Relaxed structures from a DFT study of Si on O's site in ZrO2 (P42/nmc)

They can include metastable forms and reference structures, such as a clean host or a free molecule. Learned potentials proposed many of the starting structures, and made any amorphous part.

A periodic cell (O39SiZr20, charge -2), relaxed in r2SCAN:
60
Lattice="3.6008 7.2017 -5.2272 3.6008 7.2017 5.2272 7.2017 -3.6008 -5.2272" pbc="T T T"
O 9.999 2.405 -8.149
O 8.304 4.488 -7.657
Zr 6.485 4.484 -6.653
Zr 10.032 4.503 -6.506
O 6.369 2.726 -5.577
O 9.738 2.671 -5.621
O 9.758 6.292 -5.602
O 6.319 6.187 -5.37
O 8.027 0.835 -5
O 8.111 4.493 -5.035
O 8.062 8.062 -4.965
O 4.37 4.38 -4.918
O 11.457 8.07 -4.889
Si 7.573 -2.729 -4.784
Zr 8.073 2.704 -4.005
Zr 8.124 6.267 -3.99
Zr 8.233 9.863 -4.01
Zr 11.853 9.906 -3.963
Zr 11.723 6.304 -3.929
Zr 4.428 2.611 -3.762
Zr 4.747 5.994 -3.803
Zr 8.393 -0.708 -3.704
O 6.349 -0.619 -2.97
O 6.302 2.448 -3.012
O 9.904 2.757 -3.037
O 9.886 6.169 -2.998
O 9.973 10.064 -2.951
O 2.637 2.77 -2.762
O 6.415 6.38 -2.698
O 6.575 10.029 -2.704
O 7.92 4.387 -2.468
O 8.209 8.185 -2.439
O 8.198 0.902 -2.288
O 4.4 0.962 -2.314
O 4.594 4.377 -2.261
O 11.642 8.063 -2.341
O 8.176 11.96 -2.21
O 4.646 8.396 -2.12
Zr 9.86 4.448 -1.621
Zr 6.283 0.908 -1.387
Zr 2.676 4.482 -1.308
Zr 9.91 8.094 -1.283
Zr 6.482 8.162 -1.299
Zr 6.399 11.689 -1.238
Zr 2.55 0.874 -1.103
Zr 6.337 4.608 -1.149
O 9.33 6.311 -0.583
O 9.377 2.637 -0.52
O 6.117 2.709 -0.378
O 6.204 6.438 -0.176
O 2.773 2.728 -0.114
O 6.163 9.886 -0.149
O 7.78 4.497 0.343
O 4.482 4.564 0.334
O 8.061 8.19 0.253
O 4.258 8.084 0.36
Zr 8.228 6.295 1.274
Zr 4.638 6.323 1.396
O 6.441 6.238 2.403
O 4.585 8.058 2.786

A periodic cell (O39SiZr20), relaxed in r2SCAN:
60
Lattice="3.6008 7.2017 -5.2272 3.6008 7.2017 5.2272 7.2017 -3.6008 -5.2272" pbc="T T T"
O 9.959 2.372 -7.894
O 8.158 4.514 -7.56
Zr 10.012 4.509 -6.562
Zr 6.35 4.565 -6.534
O 10.147 6.323 -5.674
O 6.383 2.731 -5.531
O 9.832 2.737 -5.468
O 6.122 6.359 -5.36
O 13.731 10.073 -5.394
O 8.14 7.945 -5.079
O 8.105 0.856 -5.022
O 4.491 4.368 -4.961
O 8.092 4.609 -5.036
O 11.756 8.292 -5
Si 6.807 -2.741 -4.387
Zr 8.117 2.767 -4.017
Zr 11.741 6.418 -4.029
Zr 8.186 9.757 -4.04
Zr 8.001 6.299 -3.876
Zr 4.486 2.614 -3.843
Zr 4.568 6.012 -3.783
Zr 11.859 9.99 -3.777
Zr 8.424 -0.72 -3.719
O 6.422 -0.81 -3.11
O 9.893 6.158 -3.113
O 6.344 2.589 -2.957
O 9.863 2.748 -2.885
O 9.908 9.973 -2.904
O 2.689 2.646 -2.783
O 6.289 6.313 -2.721
O 6.576 10.135 -2.728
O 7.976 4.458 -2.488
O 8.086 8.128 -2.482
O 4.56 0.886 -2.42
O 8.213 0.906 -2.363
O 11.636 8.008 -2.385
O 4.516 4.364 -2.324
O 4.666 8.38 -2.204
O 8.174 12.023 -2.225
Zr 9.849 4.59 -1.594
Zr 2.816 0.831 -1.401
Zr 6.36 0.91 -1.412
Zr 9.867 8.195 -1.373
Zr 6.291 4.48 -1.28
Zr 6.396 11.777 -1.254
Zr 2.656 4.453 -1.208
Zr 6.37 8.098 -1.169
O 9.31 6.406 -0.689
O 5.987 2.637 -0.409
O 6.216 6.276 -0.198
O 6.208 9.964 -0.199
O 2.629 2.494 -0.101
O 7.704 4.325 0.208
O 8.006 8.159 0.244
O 4.321 4.475 0.333
O 4.532 8.089 0.369
Zr 8.191 6.142 1.143
Zr 4.562 6.287 1.388
O 6.433 6.315 2.38
O 4.552 8.002 3.011

A periodic cell (O39SiZr20, charge +2), relaxed in r2SCAN:
60
Lattice="3.6008 7.2017 -5.2272 3.6008 7.2017 5.2272 7.2017 -3.6008 -5.2272" pbc="T T T"
O 9.879 2.627 -8.037
O 8.099 4.484 -7.542
Zr 9.933 4.527 -6.564
Zr 6.298 4.56 -6.49
O 6.334 2.665 -5.45
O 9.897 2.759 -5.494
O 9.992 6.292 -5.473
O 13.719 9.93 -5.463
O 6.118 6.49 -5.385
Si 6.601 -2.67 -4.955
O 8.185 0.944 -4.966
O 4.597 4.454 -4.972
O 7.985 4.611 -5.007
O 11.739 8.148 -4.981
O 8.166 8.162 -5.029
Zr 8.017 2.763 -4.017
Zr 11.791 6.298 -4.023
Zr 4.505 2.675 -3.927
Zr 8.034 6.402 -3.94
Zr 8.16 -0.773 -3.755
Zr 4.511 6.19 -3.801
Zr 11.631 9.829 -3.787
Zr 8.124 9.885 -3.844
O 9.894 2.565 -2.971
O 9.895 6.356 -2.952
O 6.286 -0.846 -2.782
O 6.276 2.616 -2.826
O 2.74 2.772 -2.817
O 6.309 6.357 -2.78
O 6.379 9.911 -2.776
O 9.87 9.914 -2.772
O 7.936 4.468 -2.487
O 4.508 0.886 -2.387
O 4.505 4.533 -2.376
O 4.553 8.147 -2.355
O 8.122 8.077 -2.371
O 11.657 8.091 -2.357
O 8.136 11.744 -2.384
O 8.138 0.852 -2.33
Zr 9.916 4.455 -2.064
Zr 2.75 0.933 -1.397
Zr 6.242 4.452 -1.355
Zr 6.351 0.911 -1.267
Zr 2.617 4.49 -1.251
Zr 6.312 8.063 -1.269
Zr 9.889 8.06 -1.27
Zr 6.364 11.741 -1.29
O 2.416 2.531 -0.176
O 6.419 2.786 -0.165
O 6.367 6.141 -0.165
O 6.304 9.93 -0.214
O 9.974 6.341 -0.122
O 4.356 4.394 0.205
O 4.619 8.044 0.191
O 8.045 8.087 0.239
O 8.484 4.473 0.427
Zr 4.555 6.206 1.224
Zr 8.085 6.359 1.402
O 6.319 6.262 2.429
O 4.634 8.106 2.665

A periodic cell (O39SiZr20, charge +4), relaxed in r2SCAN:
60
Lattice="3.6008 7.2017 -5.2272 3.6008 7.2017 5.2272 7.2017 -3.6008 -5.2272" pbc="T T T"
O 9.872 3.201 -8.411
O 7.932 4.49 -7.544
Zr 9.911 4.518 -6.512
Zr 6.233 4.556 -6.453
O 9.825 2.655 -5.616
O 10.085 6.388 -5.619
O 6.304 2.709 -5.401
O 6.215 6.435 -5.36
O 8.039 0.872 -4.993
O 4.439 4.486 -4.986
O 8.134 4.585 -4.995
O 8.192 8.175 -5.019
O 11.905 8.254 -5.005
Si 6.489 -2.688 -4.412
Zr 4.512 2.652 -4.004
Zr 7.991 2.732 -4.001
Zr 11.81 6.286 -4.004
Zr 8.063 6.392 -3.951
Zr 4.626 6.286 -3.874
Zr 8.242 -0.868 -3.814
Zr 8.098 9.881 -3.815
Zr 11.508 9.874 -3.759
O 6.263 -1.384 -3.174
O 9.844 2.653 -2.971
O 9.918 6.351 -2.994
O 2.832 2.688 -2.76
O 6.185 2.729 -2.757
O 6.362 6.285 -2.764
O 9.806 9.794 -2.683
O 6.386 9.99 -2.703
O 7.98 4.451 -2.468
O 4.62 0.688 -2.379
O 8.039 0.829 -2.382
O 4.37 4.744 -2.355
O 8.094 8.033 -2.357
O 11.764 8.16 -2.396
O 8.122 11.759 -2.385
O 4.625 8.127 -2.265
Zr 9.884 4.508 -1.853
Zr 2.808 0.888 -1.43
Zr 6.167 4.523 -1.407
Zr 9.931 8.033 -1.281
Zr 6.325 11.714 -1.304
Zr 6.37 1.065 -1.194
Zr 2.633 4.335 -1.171
Zr 6.333 8.034 -1.246
O 10.382 3.099 -0.412
O 10.271 5.959 -0.4
O 6.316 9.849 -0.17
O 2.515 2.505 -0.113
O 6.405 2.84 -0.088
O 6.319 6.184 -0.122
O 4.369 4.392 0.219
O 8.232 7.99 0.235
O 8.429 4.484 0.346
O 4.451 8.041 0.253
Zr 4.458 6.219 1.246
Zr 7.903 6.292 1.41
O 6.202 6.341 2.467
O 4.596 8.199 2.734

A periodic cell (O39SiZr20, charge -1, atomic moments summing to 0.7 μB), relaxed in r2SCAN:
60
Lattice="3.6008 7.2017 -5.2272 3.6008 7.2017 5.2272 7.2017 -3.6008 -5.2272" pbc="T T T"
Si 10.645 4.437 -9.677
O 10.012 2.395 -7.913
O 8.218 4.502 -7.612
Zr 6.393 4.521 -6.589
Zr 10.008 4.491 -6.518
O 6.442 2.715 -5.582
O 10.016 6.321 -5.616
O 9.808 2.72 -5.485
O 6.172 6.287 -5.393
O 13.632 9.926 -5.436
O 8.083 0.854 -5.039
O 4.517 4.288 -5.019
O 8.103 4.583 -5.047
O 8.088 7.991 -4.99
O 11.661 8.254 -5.004
Zr 8.098 2.741 -4.01
Zr 11.701 6.423 -4.032
Zr 8.193 9.81 -4.008
Zr 8.039 6.286 -3.902
Zr 4.411 2.586 -3.794
Zr 4.633 5.918 -3.841
Zr 11.943 9.974 -3.827
Zr 8.357 -0.7 -3.704
O 9.899 6.163 -3.061
O 6.312 -0.512 -3.014
O 6.318 2.566 -2.992
O 9.877 2.733 -2.921
O 9.95 10.002 -2.947
O 2.599 2.679 -2.779
O 6.296 6.361 -2.751
O 6.553 10.061 -2.717
O 7.941 4.454 -2.501
O 8.129 8.134 -2.43
O 11.651 8.059 -2.408
O 4.454 1.044 -2.285
O 8.217 0.952 -2.34
O 4.514 4.329 -2.32
O 8.193 11.961 -2.274
O 4.617 8.467 -2.143
Zr 9.829 4.531 -1.602
Zr 6.337 0.921 -1.396
Zr 9.908 8.171 -1.368
Zr 2.734 0.855 -1.302
Zr 6.283 4.493 -1.266
Zr 6.413 11.73 -1.28
Zr 2.658 4.457 -1.215
Zr 6.388 8.114 -1.209
O 9.373 6.38 -0.647
O 5.978 2.681 -0.403
O 6.212 6.286 -0.219
O 6.191 9.947 -0.178
O 2.637 2.568 -0.109
O 7.809 4.335 0.162
O 4.34 4.505 0.323
O 7.989 8.14 0.279
O 4.474 8.092 0.372
Zr 8.267 6.13 1.158
Zr 4.603 6.302 1.391
O 6.475 6.304 2.367
O 4.542 7.94 2.985

A periodic cell (O39SiZr20, charge +1, atomic moments summing to 0.7 μB), relaxed in r2SCAN:
60
Lattice="3.6008 7.2017 -5.2272 3.6008 7.2017 5.2272 7.2017 -3.6008 -5.2272" pbc="T T T"
O 9.901 2.428 -7.923
O 8.143 4.548 -7.56
Zr 9.967 4.467 -6.466
Zr 6.339 4.567 -6.532
O 10.041 6.329 -5.677
O 6.341 2.736 -5.493
O 13.627 9.937 -5.488
O 9.84 2.696 -5.434
O 6.124 6.391 -5.412
O 8.084 0.915 -5.005
O 4.482 4.43 -4.964
O 8.083 4.587 -5.017
O 8.129 8.047 -5.045
O 11.708 8.235 -4.947
Si 6.756 -2.451 -4.23
Zr 8.096 2.787 -3.975
Zr 11.748 6.375 -3.963
Zr 4.545 2.672 -3.895
Zr 8.048 6.335 -3.911
Zr 8.261 9.844 -3.95
Zr 11.879 10.061 -3.889
Zr 8.467 -0.664 -3.809
Zr 4.515 6.137 -3.803
O 6.452 -1.031 -3.232
O 9.882 6.143 -3.072
O 6.326 2.613 -2.893
O 9.881 2.709 -2.875
O 9.996 9.895 -2.871
O 2.778 2.612 -2.83
O 6.316 6.293 -2.795
O 6.524 9.943 -2.738
O 4.626 0.756 -2.44
O 8.18 0.863 -2.351
O 4.515 4.45 -2.363
O 8.014 4.436 -2.447
O 8.146 8.081 -2.434
O 11.682 7.866 -2.317
O 4.567 8.119 -2.291
O 8.169 11.803 -2.326
Zr 9.871 4.521 -1.55
Zr 2.849 0.868 -1.41
Zr 6.381 0.976 -1.305
Zr 2.682 4.46 -1.264
Zr 6.293 4.54 -1.296
Zr 6.366 8.147 -1.279
Zr 9.925 8.157 -1.333
Zr 6.39 11.734 -1.25
O 9.498 6.33 -0.527
O 6.103 2.696 -0.325
O 2.623 2.564 -0.172
O 6.221 6.355 -0.228
O 6.187 9.933 -0.219
O 7.715 4.47 0.231
O 8.021 8.174 0.207
O 4.386 4.483 0.285
O 4.432 8.092 0.348
Zr 8.028 6.313 1.18
Zr 4.503 6.286 1.339
O 6.33 6.325 2.378
O 4.557 8.075 3

A periodic cell (O39SiZr20, charge +3, atomic moments summing to 0.7 μB), relaxed in r2SCAN:
60
Lattice="3.6008 7.2017 -5.2272 3.6008 7.2017 5.2272 7.2017 -3.6008 -5.2272" pbc="T T T"
O 9.897 3.192 -8.373
O 7.961 4.5 -7.566
Zr 6.239 4.524 -6.503
Zr 9.914 4.523 -6.463
O 13.883 9.961 -5.699
O 9.911 2.668 -5.628
O 9.986 6.384 -5.591
O 6.319 2.677 -5.42
O 6.203 6.412 -5.405
O 8.129 0.94 -4.974
O 4.52 4.406 -5.013
O 8.107 4.572 -4.996
O 8.172 8.166 -5.024
O 11.828 8.182 -4.981
Si 6.494 -2.646 -4.199
Zr 4.515 2.606 -3.997
Zr 8.001 2.775 -3.98
Zr 4.608 6.198 -3.974
Zr 11.782 6.273 -3.957
Zr 8.093 6.37 -3.928
Zr 8.248 -0.764 -3.811
Zr 11.536 9.842 -3.773
Zr 8.106 9.89 -3.841
O 6.267 -1.328 -3.13
O 9.834 2.728 -2.997
O 9.922 6.302 -2.975
O 2.787 2.671 -2.794
O 6.229 2.734 -2.788
O 6.32 6.306 -2.813
O 6.399 9.94 -2.734
O 9.814 9.85 -2.719
O 4.648 0.694 -2.457
O 8.047 0.822 -2.366
O 8.008 4.501 -2.405
O 4.322 4.75 -2.445
O 8.114 8.03 -2.381
O 11.77 8.18 -2.387
O 8.102 11.757 -2.413
O 4.59 8.194 -2.276
Zr 9.884 4.481 -1.65
Zr 2.858 0.908 -1.425
Zr 6.099 4.504 -1.437
Zr 6.326 8.042 -1.293
Zr 9.94 8.033 -1.275
Zr 6.317 11.687 -1.276
Zr 6.338 1.089 -1.174
Zr 2.668 4.315 -1.172
O 10.2 6.189 -0.392
O 6.333 6.183 -0.164
O 6.313 9.852 -0.175
O 2.475 2.499 -0.094
O 6.47 2.873 -0.083
O 4.398 4.409 0.207
O 8.171 8.018 0.197
O 8.549 4.477 0.337
O 4.472 8.064 0.282
Zr 4.434 6.237 1.261
Zr 7.886 6.31 1.358
O 6.212 6.339 2.436
O 4.568 8.169 2.858

A periodic cell (O39SiZr20, charge +6), relaxed in r2SCAN:
60
Lattice="3.6008 7.2017 -5.2272 3.6008 7.2017 5.2272 7.2017 -3.6008 -5.2272" pbc="T T T"
O 9.807 2.9 -8.157
O 7.939 4.723 -7.67
Zr 9.953 4.567 -6.674
Zr 6.337 4.337 -6.375
O 5.792 6.357 -5.694
O 9.812 2.707 -5.523
O 6.407 2.612 -5.294
O 10.001 6.388 -5.334
O 8.025 4.592 -5.062
O 8.04 8.006 -5.073
O 8.137 0.899 -5.008
O 11.902 8.218 -4.988
O 4.508 4.309 -4.916
Zr 11.724 6.422 -3.982
Zr 8.097 9.759 -3.952
Zr 4.487 2.55 -3.89
Zr 8.111 2.774 -3.947
Zr 4.48 6.121 -3.78
Zr 8.246 6.275 -3.836
Zr 11.531 9.967 -3.767
Zr 8.208 -0.705 -3.734
O 10.315 3.202 -2.89
O 6.346 6.273 -2.929
O 6.385 -0.871 -2.72
O 2.698 2.668 -2.696
O 6.27 2.682 -2.742
O 9.97 6.2 -2.71
O 4.582 8.116 -2.732
O 9.784 9.997 -2.655
O 6.44 9.975 -2.637
O 4.59 0.793 -2.486
O 8.033 4.435 -2.473
O 8.172 8.027 -2.462
O 8.244 1.003 -2.411
O 11.648 8.119 -2.428
O 4.417 4.619 -2.325
O 8.119 12.083 -2.194
Zr 6.323 8.024 -1.41
Zr 6.372 0.898 -1.319
Zr 2.933 1.038 -1.304
Zr 6.245 4.37 -1.323
Zr 2.584 4.396 -1.235
Zr 9.639 4.634 -1.249
Zr 9.901 8.044 -1.23
Zr 6.346 11.502 -1.118
O 6.816 13.555 -0.454
O 6.33 6.229 -0.277
O 6.272 2.613 -0.094
O 4.457 8.117 -0.101
O 6.247 9.782 -0.073
O 2.624 2.626 -0.003
O 9.88 6.294 -0.016
O 8.085 8.078 0.129
O 4.445 4.366 0.194
O 8.111 4.417 0.185
Zr 4.466 6.299 0.813
Zr 8.144 6.307 1.287
O 5.808 6.876 2.322
Si 4.492 6.542 3.534
O 4.482 8.249 3.897

A periodic cell (O39SiZr20, charge +5, atomic moments summing to 0.6 μB), relaxed in r2SCAN:
60
Lattice="3.6008 7.2017 -5.2272 3.6008 7.2017 5.2272 7.2017 -3.6008 -5.2272" pbc="T T T"
O 9.873 3.232 -8.446
O 7.914 4.485 -7.559
Zr 9.911 4.515 -6.511
Zr 6.225 4.573 -6.449
O 9.832 2.655 -5.602
O 10.097 6.394 -5.617
O 6.297 2.733 -5.381
O 6.209 6.43 -5.33
O 8.028 0.891 -5.014
O 4.402 4.478 -4.987
O 8.159 4.593 -5.004
O 8.179 8.167 -5.044
O 11.938 8.274 -5.037
Si 6.396 -2.675 -4.426
Zr 4.527 2.614 -4.002
Zr 7.999 2.758 -3.995
Zr 11.817 6.289 -4.017
Zr 8.064 6.396 -3.946
Zr 8.215 -0.798 -3.803
Zr 4.627 6.218 -3.835
Zr 8.085 9.872 -3.821
Zr 11.491 9.855 -3.745
O 6.252 -1.412 -3.194
O 9.923 6.376 -2.962
O 9.853 2.65 -2.917
O 2.847 2.695 -2.741
O 6.193 2.733 -2.737
O 6.37 6.254 -2.745
O 9.794 9.772 -2.661
O 6.366 9.998 -2.689
O 8.008 4.451 -2.468
O 4.612 0.694 -2.399
O 8.026 0.819 -2.407
O 8.069 8.042 -2.38
O 4.629 8.109 -2.367
O 11.775 8.171 -2.411
O 8.125 11.74 -2.393
O 4.385 4.745 -2.339
Zr 9.93 4.533 -1.866
Zr 2.808 0.889 -1.427
Zr 6.201 4.51 -1.388
Zr 6.303 8.014 -1.274
Zr 9.92 8.08 -1.299
Zr 6.336 11.647 -1.322
Zr 6.363 1.074 -1.186
Zr 2.635 4.318 -1.169
O 10.535 3.271 -0.328
O 10.369 5.878 -0.331
O 6.325 9.81 -0.158
O 2.495 2.495 -0.085
O 6.382 2.822 -0.053
O 6.3 6.192 -0.106
O 4.353 4.384 0.221
O 4.437 8.041 0.192
O 8.269 7.961 0.213
O 8.372 4.483 0.318
Zr 4.439 6.216 1.224
Zr 7.861 6.293 1.422
O 6.178 6.346 2.494
O 4.61 8.215 2.665

A periodic cell (O39SiZr20, charge -4), relaxed in r2SCAN:
60
Lattice="3.6008 7.2017 -5.2272 3.6008 7.2017 5.2272 7.2017 -3.6008 -5.2272" pbc="T T T"
O 9.501 2.474 -7.867
O 7.925 4.519 -7.813
O 9.809 6.371 -7.737
Zr 9.683 4.431 -6.662
Zr 6.313 4.41 -6.464
Zr 9.93 7.99 -6.285
O 6.98 6.246 -5.97
O 6.242 2.568 -5.505
O 10.055 2.793 -5.437
O 13.321 9.852 -5.377
O 9.948 6.085 -5.323
O 6.344 -0.668 -5.246
O 8.078 4.302 -5.087
O 4.601 4.628 -5.067
Si 5.148 8.053 -4.902
O 8.491 8.055 -4.836
O 8.491 0.872 -4.705
O 11.485 8.108 -4.708
Zr 11.583 10.128 -4.095
Zr 4.514 2.711 -3.976
Zr 8.005 6.205 -4.025
Zr 8.009 9.869 -4.018
Zr 8.212 2.706 -3.788
Zr 11.519 6.313 -3.752
Zr 7.913 -0.817 -3.69
Zr 4.1 6.185 -3.716
O 6.216 5.921 -3.21
O 2.675 2.662 -3.036
O 6.33 2.935 -3.03
O 9.882 9.734 -2.886
O 10.013 2.574 -2.839
O 6.278 10.087 -2.837
O 9.714 6.348 -2.74
O 4.732 1.08 -2.495
O 8.224 4.43 -2.45
O 7.854 8.05 -2.457
O 4.37 4.466 -2.391
O 8.269 11.741 -2.422
O 4.368 7.978 -2.205
O 8.083 1.027 -2.13
O 11.604 7.671 -1.977
Zr 2.77 0.908 -1.766
Zr 6.339 4.537 -1.528
Zr 9.652 8.077 -1.452
Zr 6.487 11.781 -1.406
Zr 2.652 4.454 -1.161
Zr 6.183 8.261 -1.245
Zr 10.085 4.609 -0.978
O 3.317 2.646 -0.57
O 6.027 6.338 -0.622
O 6.365 2.789 -0.343
O 6.464 10.073 -0.317
O 7.96 4.718 0.033
O 7.951 8.07 0.153
O 4.507 4.525 0.295
O 4.777 8.249 0.338
Zr 4.528 6.373 1.16
Zr 8.262 6.322 1.328
O 6.363 6.524 2.013
O 4.377 8.113 2.752

A periodic cell (O39SiZr20, charge -3, atomic moments summing to 0.7 μB), relaxed in r2SCAN:
60
Lattice="3.6008 7.2017 -5.2272 3.6008 7.2017 5.2272 7.2017 -3.6008 -5.2272" pbc="T T T"
O 9.564 2.488 -7.925
O 8.053 4.508 -7.744
Zr 6.365 4.398 -6.49
Zr 9.788 4.477 -6.52
O 6.927 6.248 -5.944
O 6.299 2.578 -5.482
O 10.036 2.754 -5.45
O 9.915 6.19 -5.375
O 13.334 9.839 -5.384
O 6.317 -0.704 -5.284
O 4.602 4.555 -5.074
O 8.122 4.357 -5.017
Si 5.06 8.054 -4.881
O 8.447 8.103 -4.875
O 8.446 0.923 -4.756
O 11.464 8.126 -4.721
Zr 11.589 10.079 -4.052
Zr 4.523 2.702 -3.961
Zr 7.981 6.287 -4.029
Zr 8.041 9.913 -4.028
Zr 8.184 2.735 -3.769
Zr 11.533 6.327 -3.802
Zr 7.944 -0.719 -3.732
Zr 4.145 6.103 -3.742
O 6.23 5.884 -3.17
O 2.674 2.644 -3.039
O 6.319 2.836 -2.948
O 9.895 9.765 -2.857
O 6.302 10.087 -2.861
O 10.009 2.571 -2.844
O 9.722 6.33 -2.779
O 6.24 -0.857 -2.607
O 4.679 1.028 -2.489
O 7.87 8.044 -2.454
O 4.393 4.425 -2.374
O 8.208 4.381 -2.362
O 8.285 11.74 -2.417
O 4.375 7.924 -2.246
O 8.102 0.992 -2.139
O 11.606 7.697 -2.028
Zr 2.724 0.908 -1.724
Zr 6.336 4.546 -1.47
Zr 9.673 8.073 -1.441
Zr 6.496 11.768 -1.402
Zr 6.172 8.259 -1.278
Zr 2.643 4.46 -1.198
Zr 6.308 0.863 -1.128
Zr 10.076 4.581 -1.063
O 6.117 6.362 -0.567
O 3.244 2.663 -0.526
O 6.355 2.798 -0.302
O 6.351 10.051 -0.309
O 8.009 4.678 0.142
O 7.966 8.111 0.156
O 4.608 8.22 0.246
O 4.544 4.544 0.269
Zr 4.514 6.371 1.167
Zr 8.22 6.365 1.323
O 6.348 6.509 2.039
O 4.383 8.113 2.702

A periodic cell (O39SiZr20, charge +4), relaxed in r2SCAN:
60
Lattice="3.6008 7.2017 -5.2272 3.6008 7.2017 5.2272 7.2017 -3.6008 -5.2272" pbc="T T T"
Si 10.118 4.508 -9.407
O 9.92 3.141 -8.383
O 8 4.487 -7.583
Zr 6.278 4.486 -6.522
Zr 9.943 4.502 -6.465
O 13.914 9.927 -5.71
O 9.956 2.652 -5.631
O 10.026 6.353 -5.597
O 6.365 2.648 -5.434
O 6.223 6.397 -5.43
O 8.213 8.162 -5.07
O 8.2 0.927 -4.997
O 4.567 4.382 -5.031
O 8.132 4.549 -5.007
O 11.832 8.157 -5.015
Zr 4.549 2.588 -4.018
Zr 8.035 2.757 -3.975
Zr 4.641 6.157 -3.986
Zr 11.828 6.244 -3.96
Zr 8.141 6.363 -3.96
Zr 8.273 -0.786 -3.87
Zr 8.124 9.864 -3.853
Zr 11.552 9.816 -3.816
O 6.307 -1.355 -3.141
O 9.876 2.698 -3.003
O 9.955 6.286 -2.994
O 2.855 2.648 -2.788
O 6.24 2.722 -2.785
O 6.365 6.258 -2.846
O 9.849 9.832 -2.751
O 6.404 9.918 -2.77
O 4.671 0.686 -2.45
O 8.072 0.797 -2.408
O 8.061 4.467 -2.415
O 4.392 4.7 -2.439
O 8.13 8.02 -2.411
O 11.804 8.16 -2.423
O 8.138 11.724 -2.443
O 4.609 8.133 -2.302
Zr 9.932 4.47 -1.64
Zr 2.86 0.851 -1.452
Zr 6.188 4.52 -1.463
Zr 6.342 8.044 -1.31
Zr 9.948 8.02 -1.314
Zr 6.352 11.678 -1.309
Zr 6.405 1.038 -1.195
Zr 2.673 4.322 -1.206
O 10.226 6.209 -0.417
O 2.523 2.487 -0.156
O 6.38 6.156 -0.189
O 6.338 9.843 -0.197
O 6.482 2.839 -0.14
O 4.418 4.359 0.155
O 8.191 8.002 0.177
O 8.586 4.46 0.327
O 4.528 8.035 0.27
Zr 4.455 6.181 1.22
Zr 7.928 6.307 1.342
O 6.239 6.338 2.397
O 4.601 8.18 2.855

A periodic cell (O39SiZr20), relaxed in r2SCAN:
60
Lattice="3.6008 7.2017 -5.2272 3.6008 7.2017 5.2272 7.2017 -3.6008 -5.2272" pbc="T T T"
O 9.659 2.614 -7.945
O 8.089 4.507 -7.714
Zr 6.314 4.435 -6.594
Zr 9.812 4.472 -6.469
O 6.929 6.212 -5.917
O 6.269 2.676 -5.514
O 10.013 6.28 -5.454
O 10.049 2.659 -5.443
O 13.578 10.109 -5.367
O 8.216 4.419 -5.003
O 4.533 4.553 -5.001
O 8.605 8.232 -4.975
O 8.151 0.992 -4.939
O 11.89 8.139 -4.894
Si 5.884 7.963 -4.29
Zr 8.12 6.384 -4.101
Zr 4.501 2.647 -3.989
Zr 11.586 10.03 -4.001
Zr 8.085 2.747 -3.875
Zr 11.699 6.334 -3.855
Zr 8.11 -0.718 -3.775
Zr 4.142 6.129 -3.768
Zr 7.926 9.786 -3.842
O 6.143 6.467 -3.262
O 2.75 2.717 -2.865
O 6.278 2.83 -2.93
O 9.85 6.307 -2.857
O 9.851 9.909 -2.9
O 6.304 -0.878 -2.775
O 9.862 2.819 -2.815
O 6.307 10.237 -2.651
O 4.629 0.986 -2.469
O 7.985 4.671 -2.456
O 8.111 1.009 -2.327
O 4.434 4.571 -2.35
O 11.647 7.935 -2.268
O 8.059 8.089 -2.338
O 8.149 11.94 -2.332
O 4.374 8.026 -2.215
Zr 2.766 0.852 -1.557
Zr 9.759 4.584 -1.43
Zr 6.33 0.881 -1.308
Zr 6.247 4.459 -1.339
Zr 9.867 8.046 -1.306
Zr 6.219 8.154 -1.282
Zr 2.626 4.452 -1.247
Zr 6.344 11.784 -1.224
O 6.126 6.305 -0.492
O 6.636 2.74 -0.404
O 2.59 2.645 -0.22
O 10.093 6.245 -0.173
O 6.396 9.919 -0.209
O 8.075 4.636 0.156
O 8.128 8.034 0.198
O 4.543 4.351 0.269
O 4.577 8.134 0.384
Zr 4.479 6.232 1.235
Zr 8.192 6.316 1.325
O 6.332 6.478 2.106
O 4.46 8.186 3.027

A periodic cell (O39SiZr20, charge +2), relaxed in r2SCAN:
60
Lattice="3.6008 7.2017 -5.2272 3.6008 7.2017 5.2272 7.2017 -3.6008 -5.2272" pbc="T T T"
Si 10.126 4.501 -9.391
O 9.955 3.142 -8.377
O 8.005 4.406 -7.567
Zr 6.258 4.49 -6.555
Zr 9.945 4.503 -6.464
O 9.916 2.638 -5.661
O 10.131 6.381 -5.654
O 13.935 9.907 -5.728
O 6.415 2.672 -5.456
O 6.239 6.37 -5.433
O 4.565 4.342 -5.066
O 8.192 0.895 -4.993
O 8.203 4.57 -5.001
O 8.23 8.051 -5.026
O 11.875 8.199 -4.998
Zr 4.627 6.131 -4.061
Zr 8.093 2.741 -4.044
Zr 11.76 6.29 -4.034
Zr 8.12 9.866 -4.014
Zr 4.529 2.624 -3.886
Zr 8.066 6.302 -3.861
Zr 8.276 -0.788 -3.798
Zr 11.548 9.825 -3.743
O 6.286 -1.37 -3.135
O 9.873 2.748 -3.015
O 9.953 6.241 -3.011
O 2.735 2.617 -2.838
O 6.337 2.727 -2.836
O 6.28 6.266 -2.824
O 9.779 9.833 -2.758
O 6.462 9.931 -2.774
O 4.32 4.685 -2.553
O 4.728 0.645 -2.519
O 8.087 0.801 -2.39
O 8.036 4.522 -2.377
O 8.127 7.951 -2.379
O 11.781 8.165 -2.398
O 8.133 11.795 -2.437
O 4.621 8.221 -2.305
Zr 9.927 4.476 -1.621
Zr 6.069 4.442 -1.451
Zr 2.96 0.905 -1.445
Zr 6.349 8.045 -1.306
Zr 9.939 8.061 -1.295
Zr 6.349 11.648 -1.302
Zr 6.34 1.119 -1.205
Zr 2.727 4.232 -1.202
O 10.129 6.241 -0.405
O 6.394 6.169 -0.207
O 6.309 9.847 -0.207
O 2.481 2.434 -0.074
O 6.524 2.875 -0.064
O 4.424 4.468 0.19
O 8.182 8.073 0.19
O 8.603 4.427 0.341
O 4.516 8.038 0.257
Zr 4.504 6.261 1.308
Zr 7.958 6.324 1.256
O 6.318 6.315 2.397
O 4.606 8.081 2.877
